Relaxed structures: Mn3CoAl4

In Mn3CoAl4, every Al atom was replaced by Ga, In or Sn. Each began in the structure of Mn3CoAl4, and the atoms and the lattice relaxed within its symmetry.

Mn3CoAl4 (P4/mmm), spin-polarized, relaxed in PBEsol (VASP):
{"group": "P4/mmm", "cell": {"a": 2.762, "c": 12.947}, "sites": [["Al", "2h", 0.5, 0.5, 0.13], ["Al", "2h", 0.5, 0.5, 0.388], ["Co", "1b", 0, 0, 0.5], ["Mn", "1a", 0, 0, 0], ["Mn", "2g", 0, 0, 0.2598]]}

Mn3CoGa4 (P4/mmm), held on the lattice of Mn3CoAl4, spin-polarized, relaxed in r2SCAN (VASP) (doubtful):
{"group": "P4/mmm", "cell": {"a": 2.76, "c": 13.526}, "sites": [["Co", "1b", 0, 0, 0.5], ["Ga", "2h", 0.5, 0.5, 0.1311], ["Ga", "2h", 0.5, 0.5, 0.3914], ["Mn", "1a", 0, 0, 0], ["Mn", "2g", 0, 0, 0.2631]]}

Mn3CoGa4 (P4/mmm), held on the lattice of Mn3CoAl4, spin-polarized, relaxed in PBEsol (VASP):
{"group": "P4/mmm", "cell": {"a": 2.762, "c": 12.948}, "sites": [["Co", "1b", 0, 0, 0.5], ["Ga", "2h", 0.5, 0.5, 0.1294], ["Ga", "2h", 0.5, 0.5, 0.3864], ["Mn", "1a", 0, 0, 0], ["Mn", "2g", 0, 0, 0.2594]]}
